Relaxed structures: Ti6Ga2C

In Ti6Ga2C, one Ti atom in 18 (14-fold site) was replaced by Zr, Nb or Ta. All runs used one cell of 27 atoms, in which the atoms and the lattice relaxed.

Ti6Ga2C (P-62m), relaxed in PBEsol:
{"group": "P-62m", "cell": {"a": 6.872, "c": 3.172}, "sites": [["C", "1b", 0, 0, 0.5], ["Ga", "2c", "1/3", "2/3", 0], ["Ti", "3f", 0, 0.2318, 0], ["Ti", "3g", 0, 0.6135, 0.5]]}

Ti6Ga2C (P-62m), relaxed in HSE06:
{"group": "P-62m", "cell": {"a": 6.942, "c": 3.15}, "sites": [["C", "1b", 0, 0, 0.5], ["Ga", "2c", "1/3", "2/3", 0], ["Ti", "3f", 0, 0.2311, 0], ["Ti", "3g", 0, 0.6099, 0.5]]}

Ti6Ga2C (P-62m), relaxed in HSE12s:
{"group": "P-62m", "cell": {"a": 6.94, "c": 3.141}, "sites": [["C", "1a", 0, 0, 0], ["Ga", "2d", "1/3", "2/3", 0.5], ["Ti", "3f", 0, 0.3908, 0], ["Ti", "3g", 0, 0.7689, 0.5]]}

Zr substituting for Ti (14-fold site) in Ti6Ga2C (P-62m), 1 in 18, relaxed in r2SCAN:
27
Lattice="6.9886 0 3.188 -3.4949 6.0536 3.1892 -3.4949 -6.0536 3.1892" pbc="T T T"
C -0.117 0 1.61
Ga 0.04 -4.006 3.202
Ga -3.495 -1.997 3.189
Ga 3.488 -1.997 3.179
Ti -0.806 -1.406 3.192
Ti 1.603 0 3.2
Ti -0.806 1.406 3.192
Ga -3.495 1.997 3.189
Ga 3.488 1.997 3.179
Ga 0.04 4.006 3.202
Ti -2.115 -3.647 4.793
Ti 1.373 -2.354 4.791
Ti -2.685 0 4.781
C -0.015 0 4.786
Ti 4.285 0 4.783
Ti 1.373 2.354 4.791
Ti -2.115 3.647 4.793
Ti 2.662 -4.629 6.378
Ti -0.797 -1.411 6.376
Zr -5.337 0 6.365
Ti 1.606 0 6.371
Ti -0.797 1.411 6.376
Ti 2.662 4.629 6.378
Ti 1.384 -2.429 7.953
Ti -2.672 0 7.973
C -0.149 0 7.956
Ti 1.384 2.429 7.953

Zr substituting for Ti (14-fold site) in Ti6Ga2C (P-62m), 1 in 18, relaxed in PBEsol:
27
Lattice="6.9297 0 3.1739 -3.4652 5.9981 3.1747 -3.4652 -5.9981 3.1747" pbc="T T T"
C -0.119 0 1.602
Ga 0.043 -3.97 3.19
Ga -3.465 -1.974 3.176
Ga 3.457 -1.976 3.162
Ti -0.8 -1.397 3.179
Ti 1.584 0 3.18
Ti -0.8 1.397 3.179
Ga -3.465 1.974 3.176
Ga 3.457 1.976 3.162
Ga 0.043 3.97 3.19
Ti -2.109 -3.635 4.77
Ti 1.351 -2.309 4.771
Ti -2.632 0 4.762
C -0.02 0 4.765
Ti 4.278 0 4.76
Ti 1.351 2.309 4.771
Ti -2.109 3.635 4.77
Ti 2.642 -4.583 6.349
Ti -0.789 -1.402 6.347
Zr -5.295 0 6.328
Ti -0.789 1.402 6.347
Ti 2.642 4.583 6.349
Ti 1.585 0 6.352
Ti 1.365 -2.396 7.918
Ti -2.621 0 7.936
C -0.164 0 7.921
Ti 1.365 2.396 7.918

Zr substituting for Ti (14-fold site) in Ti6Ga2C (P-62m), 1 in 18, relaxed in HSE06:
27
Lattice="6.9985 0 3.1551 -3.5001 6.0597 3.1568 -3.5001 -6.0597 3.1568" pbc="T T T"
C -0.117 0 1.594
Ga 3.492 -1.997 3.15
Ga 3.492 1.997 3.15
Ga 0.035 -4.013 3.171
Ti -0.806 -1.402 3.161
Ti 1.598 0 3.172
Ti -0.806 1.402 3.161
Ga 0.035 4.013 3.171
Ti 1.374 -2.361 4.745
Ti -2.696 0 4.732
C -0.017 0 4.737
Ti 4.298 0 4.734
Ti 1.374 2.361 4.745
Ti -2.12 -3.65 4.751
Ti -2.12 3.65 4.751
Ti 2.67 -4.639 6.309
Ga 3.502 -2.003 6.305
Ti -0.8 -1.407 6.311
Zr -5.345 0 6.304
Ti 1.604 0 6.301
Ti -0.8 1.407 6.311
Ga 3.502 2.003 6.305
Ti 2.67 4.639 6.309
Ti 1.388 -2.426 7.863
Ti -2.676 0 7.892
C -0.144 0 7.874
Ti 1.388 2.426 7.863

Zr substituting for Ti (14-fold site) in Ti6Ga2C (P-62m), 1 in 18, relaxed in HSE12s:
27
Lattice="6.9983 0 3.1463 -3.5001 6.0596 3.1483 -3.5001 -6.0596 3.1483" pbc="T T T"
C -0.126 0 1.59
Ga 3.493 -1.998 3.141
Ga 3.493 1.998 3.141
Ga 0.035 -4.013 3.162
Ti -0.805 -1.401 3.152
Ti 1.599 0 3.163
Ti -0.805 1.401 3.152
Ga 0.035 4.013 3.162
Ti -2.117 -3.645 4.738
Ti 1.376 -2.365 4.731
Ti -2.701 0 4.719
C -0.015 0 4.724
Ti 4.293 0 4.721
Ti 1.376 2.365 4.731
Ti -2.117 3.645 4.738
Ti 2.67 -4.64 6.292
Ga 3.502 -2.003 6.288
Ti -0.799 -1.406 6.294
Zr -5.345 0 6.288
Ti 1.605 0 6.283
Ti -0.799 1.406 6.294
Ga 3.502 2.003 6.288
Ti 2.67 4.64 6.292
Ti 1.39 -2.43 7.842
Ti 1.39 2.43 7.842
Ti -2.679 0 7.87
C -0.152 0 7.853

Nb substituting for Ti (14-fold site) in Ti6Ga2C (P-62m), 1 in 18, relaxed in r2SCAN:
27
Lattice="6.9475 0 3.1961 -3.4736 6.0002 3.1959 -3.4736 -6.0002 3.1959" pbc="T T T"
C -0.027 0 1.615
Ga -3.467 -2.011 3.189
Ga 3.474 -2 3.218
Ti -0.806 -1.395 3.202
Ti 1.606 0 3.21
Ti -0.806 1.395 3.202
Ga -3.467 2.011 3.189
Ga 3.474 2 3.218
Ti -2.107 -3.685 4.792
Ti 1.353 -2.347 4.8
Ti -2.71 0 4.784
C -0.009 0 4.794
Ti 4.254 0 4.806
Ti 1.353 2.347 4.8
Ti -2.107 3.685 4.792
Ti 2.647 -4.602 6.391
Ga -3.452 -2.021 6.377
Ti -0.806 -1.392 6.387
Nb -5.308 0 6.392
Ti 1.608 0 6.378
Ti -0.806 1.392 6.387
Ga -3.452 2.021 6.377
Ti 2.647 4.602 6.391
Ti 1.352 -2.313 7.986
Ti -2.712 0 7.988
C -0.02 0 7.972
Ti 1.352 2.313 7.986

Nb substituting for Ti (14-fold site) in Ti6Ga2C (P-62m), 1 in 18, relaxed in PBEsol:
27
Lattice="6.8837 0 3.1866 -3.4419 5.9449 3.1866 -3.4419 -5.9449 3.1866" pbc="T T T"
C -0.027 0 1.611
Ga -3.435 -1.992 3.18
Ga 3.441 -1.981 3.21
Ti -0.798 -1.383 3.192
Ti 1.589 0 3.201
Ti -0.798 1.383 3.192
Ga -3.435 1.992 3.18
Ga 3.441 1.981 3.21
Ti -2.098 -3.674 4.777
Ti 1.328 -2.307 4.786
Ti -2.657 0 4.768
C -0.013 0 4.78
Ti 4.241 0 4.792
Ti 1.328 2.307 4.786
Ti -2.098 3.674 4.777
Ti 2.622 -4.56 6.372
Ga -3.418 -2.001 6.356
Ti -0.798 -1.379 6.369
Nb -5.264 0 6.374
Ti 1.59 0 6.358
Ti -0.798 1.379 6.369
Ga -3.418 2.001 6.356
Ti 2.622 4.56 6.372
C -0.018 0 7.948
Ti 1.328 -2.269 7.963
Ti -2.665 0 7.967
Ti 1.328 2.269 7.963

Nb substituting for Ti (14-fold site) in Ti6Ga2C (P-62m), 1 in 18, relaxed in HSE06:
27
Lattice="6.9549 0 3.1639 -3.4773 6.0049 3.1636 -3.4773 -6.0049 3.1636" pbc="T T T"
C -0.019 0 1.598
Ga -3.47 -2.018 3.156
Ga 3.477 -2 3.194
Ti -0.802 -1.391 3.167
Ti 1.6 0 3.188
Ti -0.802 1.391 3.167
Ga -3.47 2.018 3.156
Ga 3.477 2 3.194
Ti -2.105 -3.69 4.747
Ti -2.709 0 4.726
C -0.021 0 4.746
Ti -2.105 3.69 4.747
Ti 1.353 -2.359 4.756
Ti 4.261 0 4.766
Ti 1.353 2.359 4.756
Ti 2.653 -4.612 6.327
Ga -3.458 -2.02 6.304
Ti -0.807 -1.389 6.325
Nb -5.31 0 6.325
Ti 1.599 0 6.303
Ti -0.807 1.389 6.325
Ga -3.458 2.02 6.304
Ti 2.653 4.612 6.327
Ti 1.352 -2.313 7.898
Ti -2.723 0 7.909
C -0.012 0 7.891
Ti 1.352 2.313 7.898

Nb substituting for Ti (14-fold site) in Ti6Ga2C (P-62m), 1 in 18, relaxed in HSE12s:
27
Lattice="6.9561 0 3.1541 -3.4779 6.0039 3.1537 -3.4779 -6.0039 3.1537" pbc="T T T"
C -0.024 0 1.593
Ga -3.47 -2.016 3.146
Ga -3.47 2.016 3.146
Ga 3.478 -2 3.181
Ti -0.803 -1.39 3.158
Ti 1.6 0 3.174
Ti -0.803 1.39 3.158
Ga 3.478 2 3.181
Ti -2.104 -3.684 4.732
Ti 1.357 -2.359 4.74
Ti -2.716 0 4.714
C -0.018 0 4.731
Ti 4.256 0 4.748
Ti 1.357 2.359 4.74
Ti -2.104 3.684 4.732
Ti 2.654 -4.611 6.308
Ga -3.459 -2.021 6.288
Ti -0.806 -1.388 6.305
Nb -5.311 0 6.306
Ti 1.6 0 6.287
Ti -0.806 1.388 6.305
Ga -3.459 2.021 6.288
Ti 2.654 4.611 6.308
Ti 1.355 -2.318 7.875
Ti -2.725 0 7.885
C -0.017 0 7.867
Ti 1.355 2.318 7.875

Ta substituting for Ti (14-fold site) in Ti6Ga2C (P-62m), 1 in 18, relaxed in r2SCAN:
27
Lattice="6.9416 0 3.1922 -3.4707 6.0044 3.192 -3.4707 -6.0044 3.192" pbc="T T T"
C -0.003 0 1.6
Ga 0.015 -3.985 3.186
Ga 3.467 -2.006 3.21
Ti -0.807 -1.393 3.196
Ti 1.609 0 3.196
Ti -0.807 1.393 3.196
Ga 3.467 2.006 3.21
Ga 0.015 3.985 3.186
Ti -2.114 -3.676 4.787
Ti 1.349 -2.343 4.794
Ti -2.717 0 4.784
C 0.001 0 4.789
Ti 4.244 0 4.792
Ti 1.349 2.343 4.794
Ti -2.114 3.676 4.787
Ti 2.643 -4.601 6.382
Ga 3.477 -2.009 6.372
Ti -0.806 -1.389 6.383
Ta -5.304 0 6.386
Ti 1.612 0 6.378
Ti -0.806 1.389 6.383
Ga 3.477 2.009 6.372
Ti 2.643 4.601 6.382
Ti 1.354 -2.323 7.975
Ti -2.724 0 7.981
C 0.01 0 7.975
Ti 1.354 2.323 7.975

Ta substituting for Ti (14-fold site) in Ti6Ga2C (P-62m), 1 in 18, relaxed in PBEsol:
27
Lattice="6.8794 0 3.1824 -3.4396 5.9517 3.1822 -3.4396 -5.9517 3.1822" pbc="T T T"
C -0.009 0 1.596
Ga 0.019 -3.949 3.176
Ga 3.436 -1.988 3.201
Ti -0.799 -1.38 3.187
Ti 1.593 0 3.186
Ti -0.799 1.38 3.187
Ga 3.436 1.988 3.201
Ga 0.019 3.949 3.176
Ti -2.106 -3.663 4.772
Ti 1.325 -2.302 4.779
Ti -2.668 0 4.768
C 0 0 4.774
Ti 4.231 0 4.777
Ti 1.325 2.302 4.779
Ti -2.106 3.663 4.772
Ti 2.62 -4.561 6.361
Ga 3.446 -1.991 6.352
Ti -0.798 -1.376 6.364
Ta -5.259 0 6.367
Ti 1.596 0 6.358
Ti -0.798 1.376 6.364
Ga 3.446 1.991 6.352
Ti 2.62 4.561 6.361
C 0.005 0 7.95
Ti 1.331 -2.284 7.951
Ti -2.675 0 7.957
Ti 1.331 2.284 7.951

Ta substituting for Ti (14-fold site) in Ti6Ga2C (P-62m), 1 in 18, relaxed in HSE06:
27
Lattice="6.9487 0 3.1611 -3.4741 6.0098 3.1606 -3.4741 -6.0098 3.1606" pbc="T T T"
C -0.003 0 1.586
Ga 3.471 -2.006 3.187
Ti -0.804 -1.39 3.165
Ti 1.602 0 3.173
Ti -0.804 1.39 3.165
Ga 3.471 2.006 3.187
Ti -2.112 -3.678 4.745
Ti -2.72 0 4.729
C -0.007 0 4.742
Ti -2.112 3.678 4.745
Ti 1.349 -2.355 4.751
Ti 4.252 0 4.751
Ti 1.349 2.355 4.751
Ti 2.65 -4.612 6.319
Ga -3.459 -2.021 6.31
Ga 3.482 -2.015 6.307
Ti -0.807 -1.386 6.321
Ta -5.305 0 6.322
Ti 1.604 0 6.306
Ti -0.807 1.386 6.321
Ga -3.459 2.021 6.31
Ga 3.482 2.015 6.307
Ti 2.65 4.612 6.319
Ti 1.356 -2.325 7.889
Ti -2.731 0 7.905
C 0.011 0 7.894
Ti 1.356 2.325 7.889

Ta substituting for Ti (14-fold site) in Ti6Ga2C (P-62m), 1 in 18, relaxed in HSE12s:
27
Lattice="6.9509 0 3.1511 -3.4754 6.0095 3.1509 -3.4754 -6.0095 3.1509" pbc="T T T"
C -0.01 0 1.582
Ga 3.473 -2.006 3.175
Ti -0.804 -1.39 3.155
Ti 1.601 0 3.161
Ti -0.804 1.39 3.155
Ga 3.473 2.006 3.175
Ti -2.11 -3.673 4.729
Ti 1.354 -2.356 4.736
Ti -2.723 0 4.716
C -0.008 0 4.727
Ti 4.249 0 4.735
Ti 1.354 2.356 4.736
Ti -2.11 3.673 4.729
Ti 2.651 -4.611 6.3
Ga -3.46 -2.021 6.292
Ga 3.483 -2.013 6.288
Ti -0.806 -1.387 6.301
Ta -5.308 0 6.303
Ti 1.603 0 6.29
Ti -0.806 1.387 6.301
Ga -3.46 2.021 6.292
Ga 3.483 2.013 6.288
Ti 2.651 4.611 6.3
Ti 1.359 -2.33 7.866
Ti -2.732 0 7.88
C 0.002 0 7.869
Ti 1.359 2.33 7.866
